Relaxed structures: HfAgSi2

In HfAgSi2, every Hf atom was replaced by Sc, Ti, Zr or Nb. Each began in the structure of HfAgSi2, and the atoms and the lattice relaxed within its symmetry.

HfAgSi2 (P4/nmm), relaxed in OFR2 (VASP):
{"group": "P4/nmm", "origin": 2, "cell": {"a": 3.753, "c": 9.301}, "sites": [["Ag", "2a", 0.25, 0.75, 0], ["Hf", "2c", 0.25, 0.25, 0.7215], ["Si", "2b", 0.25, 0.75, 0.5], ["Si", "2c", 0.25, 0.25, 0.2038]]}

HfAgSi2 (P4/nmm), relaxed in HSE03+SOC (our DFT code):
{"group": "P4/nmm", "origin": 2, "cell": {"a": 3.774, "c": 9.371}, "sites": [["Ag", "2a", 0.25, 0.75, 0], ["Hf", "2c", 0.25, 0.25, 0.7211], ["Si", "2b", 0.25, 0.75, 0.5], ["Si", "2c", 0.25, 0.25, 0.2068]]}

ScAgSi2 (P4/nmm), relaxed in PBEsol (our DFT code):
{"group": "P4/nmm", "origin": 2, "cell": {"a": 3.844, "c": 8.865}, "sites": [["Ag", "2a", 0.25, 0.75, 0], ["Sc", "2c", 0.25, 0.25, 0.7321], ["Si", "2b", 0.25, 0.75, 0.5], ["Si", "2c", 0.25, 0.25, 0.2104]]}

ScAgSi2 (P4/nmm), relaxed in OFR2 (VASP):
{"group": "P4/nmm", "origin": 2, "cell": {"a": 3.855, "c": 8.997}, "sites": [["Ag", "2a", 0.25, 0.75, 0], ["Sc", "2c", 0.25, 0.25, 0.7313], ["Si", "2b", 0.25, 0.75, 0.5], ["Si", "2c", 0.25, 0.25, 0.205]]}

ScAgSi2 (P4/nmm), relaxed in HSE06 (our DFT code):
{"group": "P4/nmm", "origin": 2, "cell": {"a": 3.873, "c": 8.986}, "sites": [["Ag", "2a", 0.25, 0.75, 0], ["Sc", "2c", 0.25, 0.25, 0.7314], ["Si", "2b", 0.25, 0.75, 0.5], ["Si", "2c", 0.25, 0.25, 0.2109]]}

TiAgSi2 (P4/nmm), relaxed in r2SCAN (our DFT code):
{"group": "P4/nmm", "origin": 2, "cell": {"a": 3.684, "c": 8.988}, "sites": [["Ag", "2a", 0.25, 0.75, 0], ["Si", "2b", 0.25, 0.75, 0.5], ["Si", "2c", 0.25, 0.25, 0.2183], ["Ti", "2c", 0.25, 0.25, 0.717]]}

TiAgSi2 (P4/nmm), relaxed in OFR2 (VASP):
{"group": "P4/nmm", "origin": 2, "cell": {"a": 3.676, "c": 8.931}, "sites": [["Ag", "2a", 0.25, 0.75, 0], ["Si", "2b", 0.25, 0.75, 0.5], ["Si", "2c", 0.25, 0.25, 0.2168], ["Ti", "2c", 0.25, 0.25, 0.7177]]}

TiAgSi2 (P4/nmm), relaxed in HSE06 (our DFT code):
{"group": "P4/nmm", "origin": 2, "cell": {"a": 3.674, "c": 8.998}, "sites": [["Ag", "2a", 0.25, 0.75, 0], ["Si", "2b", 0.25, 0.75, 0.5], ["Si", "2c", 0.25, 0.25, 0.2205], ["Ti", "2c", 0.25, 0.25, 0.7164]]}

ZrAgSi2 (P4/nmm), relaxed in r2SCAN (our DFT code):
{"group": "P4/nmm", "origin": 2, "cell": {"a": 3.786, "c": 9.487}, "sites": [["Ag", "2a", 0.25, 0.75, 0], ["Si", "2b", 0.25, 0.75, 0.5], ["Si", "2c", 0.25, 0.25, 0.2004], ["Zr", "2c", 0.25, 0.25, 0.7224]]}

ZrAgSi2 (P4/nmm), relaxed in OFR2 (VASP):
{"group": "P4/nmm", "origin": 2, "cell": {"a": 3.774, "c": 9.41}, "sites": [["Ag", "2a", 0.25, 0.75, 0], ["Si", "2b", 0.25, 0.75, 0.5], ["Si", "2c", 0.25, 0.25, 0.2], ["Zr", "2c", 0.25, 0.25, 0.7229]]}

ZrAgSi2 (P4/nmm), relaxed in HSE06 (our DFT code):
{"group": "P4/nmm", "origin": 2, "cell": {"a": 3.783, "c": 9.441}, "sites": [["Ag", "2a", 0.25, 0.75, 0], ["Si", "2b", 0.25, 0.75, 0.5], ["Si", "2c", 0.25, 0.25, 0.2046], ["Zr", "2c", 0.25, 0.25, 0.7222]]}

NbAgSi2 (P4/nmm), unstable to distortion according to a learned potential, relaxed in r2SCAN (our DFT code):
{"group": "P4/nmm", "origin": 2, "cell": {"a": 3.669, "c": 9.255}, "sites": [["Ag", "2a", 0.25, 0.75, 0], ["Nb", "2c", 0.25, 0.25, 0.7111], ["Si", "2b", 0.25, 0.75, 0.5], ["Si", "2c", 0.25, 0.25, 0.2107]]}

NbAgSi2 (P4/nmm), unstable to distortion according to a learned potential, relaxed in OFR2 (VASP):
{"group": "P4/nmm", "origin": 2, "cell": {"a": 3.658, "c": 9.192}, "sites": [["Ag", "2a", 0.25, 0.75, 0], ["Nb", "2c", 0.25, 0.25, 0.7118], ["Si", "2b", 0.25, 0.75, 0.5], ["Si", "2c", 0.25, 0.25, 0.2099]]}

NbAgSi2 (P4/nmm), unstable to distortion according to a learned potential, relaxed in HSE03+SOC (our DFT code):
{"group": "P4/nmm", "origin": 2, "cell": {"a": 3.664, "c": 9.228}, "sites": [["Ag", "2a", 0.25, 0.75, 0], ["Nb", "2c", 0.25, 0.25, 0.7106], ["Si", "2b", 0.25, 0.75, 0.5], ["Si", "2c", 0.25, 0.25, 0.2132]]}

NbAgSi2 (P4/nmm), unstable to distortion according to a learned potential, relaxed in HSE06 (our DFT code):
{"group": "P4/nmm", "origin": 2, "cell": {"a": 3.661, "c": 9.221}, "sites": [["Ag", "2a", 0.25, 0.75, 0], ["Nb", "2c", 0.25, 0.25, 0.7106], ["Si", "2b", 0.25, 0.75, 0.5], ["Si", "2c", 0.25, 0.25, 0.2133]]}

TiAgSi2 (P4/nmm), held on the lattice of HfAgSi2, relaxed in r2SCAN (our DFT code):
{"group": "P4/nmm", "origin": 2, "cell": {"a": 3.764, "c": 9.388}, "sites": [["Ag", "2a", 0.25, 0.75, 0], ["Si", "2b", 0.25, 0.75, 0.5], ["Si", "2c", 0.25, 0.25, 0.2142], ["Ti", "2c", 0.25, 0.25, 0.7138]]}

TiAgSi2 (P4/nmm), held on the lattice of HfAgSi2, relaxed in PBEsol (our DFT code):
{"group": "P4/nmm", "origin": 2, "cell": {"a": 3.757, "c": 9.206}, "sites": [["Ag", "2a", 0.25, 0.75, 0], ["Si", "2b", 0.25, 0.75, 0.5], ["Si", "2c", 0.25, 0.25, 0.2144], ["Ti", "2c", 0.25, 0.25, 0.716]]}

TiAgSi2 (P4/nmm), held on the lattice of HfAgSi2, relaxed in OFR2 (VASP):
{"group": "P4/nmm", "origin": 2, "cell": {"a": 3.753, "c": 9.302}, "sites": [["Ag", "2a", 0.25, 0.75, 0], ["Si", "2b", 0.25, 0.75, 0.5], ["Si", "2c", 0.25, 0.25, 0.2123], ["Ti", "2c", 0.25, 0.25, 0.7148]]}

TiAgSi2 (P4/nmm), held on the lattice of HfAgSi2, relaxed in HSE06 (our DFT code):
{"group": "P4/nmm", "origin": 2, "cell": {"a": 3.772, "c": 9.374}, "sites": [["Ag", "2a", 0.25, 0.75, 0], ["Si", "2b", 0.25, 0.75, 0.5], ["Si", "2c", 0.25, 0.25, 0.2183], ["Ti", "2c", 0.25, 0.25, 0.7135]]}
